Relaxed structures: Bi4Se3

In Bi4Se3, one Se atom in 12 (3-fold site) was replaced by C or O. All runs used one cell of 28 atoms, in which the atoms and the lattice relaxed.

Bi4Se3 (R-3m), relaxed in vdW-DF2 (VASP):
{"group": "R-3m", "cell": {"a": 4.472, "c": 42.625}, "sites": [["Bi", "6c", 0, 0, 0.1463], ["Bi", "6c", 0, 0, 0.2878], ["Se", "3a", 0, 0, 0], ["Se", "6c", 0, 0, 0.4148]]}

Bi4Se3 (R-3m), relaxed in r2SCAN+D4 (our DFT code):
{"group": "R-3m", "cell": {"a": 4.277, "c": 40.916}, "sites": [["Bi", "6c", 0, 0, 0.1458], ["Bi", "6c", 0, 0, 0.2879], ["Se", "3a", 0, 0, 0], ["Se", "6c", 0, 0, 0.4153]]}

C substituting for Se (3-fold site) in Bi4Se3 (R-3m), 1 in 12, spin-polarized, relaxed in r2SCAN+D3(BJ) (our DFT code):
{"group": "R3m", "cell": {"a": 8.387, "c": 41.112}, "sites": [["Bi", "3a", 0, 0, 0.1487], ["Bi", "3a", 0, 0, 0.2862], ["Bi", "3a", 0, 0, 0.7131], ["Bi", "3a", 0, 0, 0.854], ["Bi", "9b", 0.0039, 0.502, 0.1454], ["Bi", "9b", 0.0064, 0.5032, 0.7108], ["Bi", "9b", 0.0436, 0.5218, 0.2828], ["Bi", "9b", 0.1698, 0.3396, 0.1901], ["C", "3a", 0, 0, 0.5945], ["Se", "3a", 0, 0, 0.0018], ["Se", "3a", 0, 0, 0.416], ["Se", "9b", 0.0018, 0.5009, 0.4171], ["Se", "9b", 0.0022, 0.5011, 0.0005], ["Se", "9b", 0.1705, 0.341, 0.9153]]}

C substituting for Se (3-fold site) in Bi4Se3 (R-3m), 1 in 12, spin-polarized, relaxed in rVV10 (our DFT code) (doubtful):
{"group": "R3m", "cell": {"a": 8.552, "c": 41.229}, "sites": [["Bi", "3a", 0, 0, 0.2137], ["Bi", "3a", 0, 0, 0.3516], ["Bi", "3a", 0, 0, 0.6451], ["Bi", "3a", 0, 0, 0.7861], ["Bi", "9b", 0.0096, 0.5048, 0.6426], ["Bi", "9b", 0.1681, 0.3363, 0.6891], ["Bi", "9b", 0.1698, 0.3396, 0.1222], ["Bi", "9b", 0.1868, 0.3736, 0.5511], ["C", "3a", 0, 0, 0.906], ["Se", "3a", 0, 0, 0.0828], ["Se", "3a", 0, 0, 0.4988], ["Se", "9b", 0.0065, 0.5033, 0.9192], ["Se", "9b", 0.1672, 0.3343, 0.4148], ["Se", "9b", 0.1679, 0.3357, 0.8328]]}

C substituting for Se (3-fold site) in Bi4Se3 (R-3m), 1 in 12, spin-polarized, relaxed in vdW-DF2 (VASP):
{"group": "R3m", "cell": {"a": 8.81, "c": 42.993}, "sites": [["Bi", "3a", 0, 0, 0.2139], ["Bi", "3a", 0, 0, 0.352], ["Bi", "3a", 0, 0, 0.6466], ["Bi", "3a", 0, 0, 0.787], ["Bi", "9b", 0.0045, 0.5023, 0.6447], ["Bi", "9b", 0.168, 0.336, 0.6878], ["Bi", "9b", 0.1695, 0.339, 0.1226], ["Bi", "9b", 0.1866, 0.3733, 0.5499], ["C", "3a", 0, 0, 0.9014], ["Se", "3a", 0, 0, 0.0849], ["Se", "3a", 0, 0, 0.4974], ["Se", "9b", 0.0086, 0.5043, 0.9172], ["Se", "9b", 0.1679, 0.3357, 0.4174], ["Se", "9b", 0.1681, 0.3362, 0.8328]]}

C substituting for Se (3-fold site) in Bi4Se3 (R-3m), 1 in 12, spin-polarized, relaxed in r2SCAN+D4 (our DFT code):
{"group": "R3m", "cell": {"a": 8.404, "c": 41.274}, "sites": [["Bi", "3a", 0, 0, 0.1487], ["Bi", "3a", 0, 0, 0.2861], ["Bi", "3a", 0, 0, 0.7129], ["Bi", "3a", 0, 0, 0.8538], ["Bi", "9b", 0.0043, 0.5021, 0.1455], ["Bi", "9b", 0.0064, 0.5032, 0.7107], ["Bi", "9b", 0.0441, 0.522, 0.2829], ["Bi", "9b", 0.1696, 0.3392, 0.19], ["C", "3a", 0, 0, 0.5948], ["Se", "3a", 0, 0, 0.002], ["Se", "3a", 0, 0, 0.4157], ["Se", "9b", 0.0019, 0.5009, 0.4168], ["Se", "9b", 0.0022, 0.5011, 0.0005], ["Se", "9b", 0.1707, 0.3413, 0.9156]]}

O substituting for Se (3-fold site) in Bi4Se3 (R-3m), 1 in 12, relaxed in r2SCAN+D3(BJ) (our DFT code):
{"group": "R3m", "cell": {"a": 8.468, "c": 40.468}, "sites": [["Bi", "3a", 0, 0, 0.15], ["Bi", "3a", 0, 0, 0.2848], ["Bi", "3a", 0, 0, 0.7122], ["Bi", "3a", 0, 0, 0.854], ["Bi", "9b", 0.0015, 0.5008, 0.1452], ["Bi", "9b", 0.0046, 0.5023, 0.7109], ["Bi", "9b", 0.0299, 0.5149, 0.2853], ["Bi", "9b", 0.1721, 0.3442, 0.1896], ["O", "3a", 0, 0, 0.6028], ["Se", "3a", 0, 0, 0.4142], ["Se", "3a", 0, 0, 0.9953], ["Se", "9b", 0.1683, 0.3367, 0.3328], ["Se", "9b", 0.1684, 0.3368, 0.9159], ["Se", "9b", 0.1687, 0.3373, 0.7492]]}

O substituting for Se (3-fold site) in Bi4Se3 (R-3m), 1 in 12, relaxed in rVV10 (our DFT code):
{"group": "R3m", "cell": {"a": 8.611, "c": 40.774}, "sites": [["Bi", "3a", 0, 0, 0.2151], ["Bi", "3a", 0, 0, 0.3514], ["Bi", "3a", 0, 0, 0.6453], ["Bi", "3a", 0, 0, 0.787], ["Bi", "9b", 0.0099, 0.505, 0.643], ["Bi", "9b", 0.1677, 0.3354, 0.689], ["Bi", "9b", 0.1691, 0.3383, 0.122], ["Bi", "9b", 0.1815, 0.363, 0.5488], ["O", "3a", 0, 0, 0.899], ["Se", "3a", 0, 0, 0.0843], ["Se", "3a", 0, 0, 0.5046], ["Se", "9b", 0.0018, 0.5009, 0.5004], ["Se", "9b", 0.0024, 0.5012, 0.9187], ["Se", "9b", 0.0032, 0.5016, 0.0826]]}

O substituting for Se (3-fold site) in Bi4Se3 (R-3m), 1 in 12, relaxed in vdW-DF2 (VASP):
{"group": "R3m", "cell": {"a": 8.847, "c": 42.724}, "sites": [["Bi", "3a", 0, 0, 0.2154], ["Bi", "3a", 0, 0, 0.3513], ["Bi", "3a", 0, 0, 0.6466], ["Bi", "3a", 0, 0, 0.7884], ["Bi", "9b", 0.0065, 0.5032, 0.6451], ["Bi", "9b", 0.1673, 0.3345, 0.6876], ["Bi", "9b", 0.1689, 0.3378, 0.1223], ["Bi", "9b", 0.1822, 0.3645, 0.5472], ["O", "3a", 0, 0, 0.896], ["Se", "3a", 0, 0, 0.0865], ["Se", "3a", 0, 0, 0.5042], ["Se", "9b", 0.0036, 0.5018, 0.0853], ["Se", "9b", 0.0039, 0.5019, 0.9162], ["Se", "9b", 0.0039, 0.5019, 0.5003]]}

O substituting for Se (3-fold site) in Bi4Se3 (R-3m), 1 in 12, relaxed in r2SCAN+D4 (our DFT code):
{"group": "R3m", "cell": {"a": 8.477, "c": 40.772}, "sites": [["Bi", "3a", 0, 0, 0.2152], ["Bi", "3a", 0, 0, 0.3499], ["Bi", "3a", 0, 0, 0.6461], ["Bi", "3a", 0, 0, 0.7882], ["Bi", "9b", 0.0104, 0.5052, 0.6439], ["Bi", "9b", 0.1674, 0.3348, 0.6879], ["Bi", "9b", 0.169, 0.3379, 0.1226], ["Bi", "9b", 0.1816, 0.3632, 0.5477], ["O", "3a", 0, 0, 0.8966], ["Se", "3a", 0, 0, 0.0862], ["Se", "3a", 0, 0, 0.5046], ["Se", "9b", 0.0035, 0.5018, 0.5005], ["Se", "9b", 0.0036, 0.5018, 0.917], ["Se", "9b", 0.0041, 0.502, 0.0847]]}

O substituting for Se (3-fold site) in Bi4Se3 (R-3m), 1 in 12, relaxed in HSE06+D3(BJ) (our DFT code):
{"group": "R3m", "cell": {"a": 8.344, "c": 39.175}, "sites": [["Bi", "3a", 0, 0, 0.2154], ["Bi", "3a", 0, 0, 0.3495], ["Bi", "3a", 0, 0, 0.6453], ["Bi", "3a", 0, 0, 0.7869], ["Bi", "9b", 0.0143, 0.5071, 0.6426], ["Bi", "9b", 0.1674, 0.3348, 0.689], ["Bi", "9b", 0.1691, 0.3381, 0.122], ["Bi", "9b", 0.181, 0.362, 0.5492], ["O", "3a", 0, 0, 0.8991], ["Se", "3a", 0, 0, 0.0841], ["Se", "3a", 0, 0, 0.5053], ["Se", "9b", 0.0023, 0.5012, 0.5005], ["Se", "9b", 0.0028, 0.5014, 0.9194], ["Se", "9b", 0.0042, 0.5021, 0.0821]]}
